Relaxed structures: GeSi3C4

A uniaxial stress strained GeSi3C4 along [001]. Positive strain is tensile. The atoms and the rest of the lattice relaxed, so that the only stress is the imposed one.

GeSi3C4 (P-4m2), -3% uniaxial strain along [001], relaxed in r2SCAN:
{"group": "P-4m2", "cell": {"a": 3.143, "c": 8.548}, "sites": [["C", "2g", 0, 0.5, 0.1347], ["C", "2g", 0, 0.5, 0.6225], ["Ge", "1a", 0, 0, 0], ["Si", "1d", 0, 0, 0.5], ["Si", "2f", 0.5, 0.5, 0.2553]]}

GeSi3C4 (P-4m2), -3% uniaxial strain along [001], relaxed in PBEsol:
{"group": "P-4m2", "cell": {"a": 3.145, "c": 8.544}, "sites": [["C", "2g", 0, 0.5, 0.1347], ["C", "2g", 0, 0.5, 0.6225], ["Ge", "1a", 0, 0, 0], ["Si", "1d", 0, 0, 0.5], ["Si", "2f", 0.5, 0.5, 0.2554]]}

GeSi3C4 (P-4m2), -1.5% uniaxial strain along [001], relaxed in r2SCAN:
{"group": "P-4m2", "cell": {"a": 3.13, "c": 8.68}, "sites": [["C", "2g", 0, 0.5, 0.1344], ["C", "2g", 0, 0.5, 0.6226], ["Ge", "1a", 0, 0, 0], ["Si", "1d", 0, 0, 0.5], ["Si", "2f", 0.5, 0.5, 0.2551]]}

GeSi3C4 (P-4m2), -1.5% uniaxial strain along [001], relaxed in PBEsol:
{"group": "P-4m2", "cell": {"a": 3.131, "c": 8.677}, "sites": [["C", "2g", 0, 0.5, 0.1344], ["C", "2g", 0, 0.5, 0.6226], ["Ge", "1a", 0, 0, 0], ["Si", "1d", 0, 0, 0.5], ["Si", "2f", 0.5, 0.5, 0.2552]]}

GeSi3C4 (P-4m2), +1.5% uniaxial strain along [001], relaxed in r2SCAN:
{"group": "P-4m2", "cell": {"a": 3.107, "c": 8.944}, "sites": [["C", "2g", 0, 0.5, 0.1341], ["C", "2g", 0, 0.5, 0.6227], ["Ge", "1a", 0, 0, 0], ["Si", "1d", 0, 0, 0.5], ["Si", "2f", 0.5, 0.5, 0.2548]]}

GeSi3C4 (P-4m2), +1.5% uniaxial strain along [001], relaxed in PBEsol:
{"group": "P-4m2", "cell": {"a": 3.107, "c": 8.941}, "sites": [["C", "2g", 0, 0.5, 0.134], ["C", "2g", 0, 0.5, 0.6226], ["Ge", "1a", 0, 0, 0], ["Si", "1d", 0, 0, 0.5], ["Si", "2f", 0.5, 0.5, 0.2549]]}

GeSi3C4 (P-4m2), +3% uniaxial strain along [001], relaxed in r2SCAN:
{"group": "P-4m2", "cell": {"a": 3.097, "c": 9.076}, "sites": [["C", "2g", 0, 0.5, 0.134], ["C", "2g", 0, 0.5, 0.6227], ["Ge", "1a", 0, 0, 0], ["Si", "1d", 0, 0, 0.5], ["Si", "2f", 0.5, 0.5, 0.2547]]}

GeSi3C4 (P-4m2), +3% uniaxial strain along [001], relaxed in PBEsol:
{"group": "P-4m2", "cell": {"a": 3.096, "c": 9.073}, "sites": [["C", "2g", 0, 0.5, 0.1339], ["C", "2g", 0, 0.5, 0.6227], ["Ge", "1a", 0, 0, 0], ["Si", "1d", 0, 0, 0.5], ["Si", "2f", 0.5, 0.5, 0.2547]]}

GeSi3C4 (P-4m2), +3% uniaxial strain along [001], other dimensions held, relaxed in r2SCAN:
{"group": "P-4m2", "cell": {"a": 3.118, "c": 9.076}, "sites": [["C", "2g", 0, 0.5, 0.134], ["C", "2g", 0, 0.5, 0.6227], ["Ge", "1a", 0, 0, 0], ["Si", "1d", 0, 0, 0.5], ["Si", "2f", 0.5, 0.5, 0.2547]]}

GeSi3C4 (P-4m2), +3% uniaxial strain along [001], other dimensions held, relaxed in PBEsol:
{"group": "P-4m2", "cell": {"a": 3.119, "c": 9.073}, "sites": [["C", "2g", 0, 0.5, 0.134], ["C", "2g", 0, 0.5, 0.6227], ["Ge", "1a", 0, 0, 0], ["Si", "1d", 0, 0, 0.5], ["Si", "2f", 0.5, 0.5, 0.2548]]}
